Computed properties of Pb3GeSi2N8 (Pm)

Pb3GeSi2N8 was built from Sn3GeSi2N8 (Pm; itself made from Si3N4 by substitution) by replacing Sn by Pb.

PBEsol: plane-wave DFT (VASP), gave the structure
PET-MAD-S 1.6: machine-learned potential, relaxed for itself

Computing times, on virtual CPUs of a shared server
Method | k-points | One run
PBEsol (VASP) | 4×9×4 | 4.9 min on 2 CPUs
PET-MAD-S 1.6 | n/a | under 1 s on 1 CPU
One run is the wall time to compute the 14-atom cell from scratch, at fixed geometry with those k-points, plus any analysis of its bands, orbitals and charges, which differs between methods.

A machine-learned potential finds that this structure, once disturbed, distorts and gains at least 19 meV per atom.

The crystal is monoclinic (Pm). Its primitive cell in POSCAR format:
Pb3GeSi2N8
1.0
0 8.3943 0.0139
3.2182 0 0
0 -4.1595 -7.3058
N Si Ge Pb
8 2 1 3
Direct
0.3319 0 0.6772
0.6706 0.5 0.3339
0.239 0 0.9679
0.0433 0.5 0.659
0.3658 0.5 0.3933
0.7143 0 0.7544
0.6073 0.5 0.956
0.0297 0 0.2588
0.159 0 0.7346
0.5648 0 0.8397
0.2742 0 0.4345
0.7541 0.5 0.6171
0.3874 0.5 0.1372
0.8585 0.5 0.2364

Si has 4 N at 1.73 to 1.82 Å; Ge has 4 N at 1.84 to 1.89 Å; Pb has 4 N at 2.10 to 2.27 Å.

Formation energy (eV/atom): PBEsol gives 0.175, PET-MAD-S 1.6 gives 0.192
Volume per atom (Å³): PBEsol gives 14.08, PET-MAD-S 1.6 gives 14.24

It has no band gap in PBEsol.

At 0 K, PET-MAD-S 1.6 finds it unstable, with imaginary vibration at the zone centre (down to 213i cm⁻¹). In PBEsol it is unstable against its elements.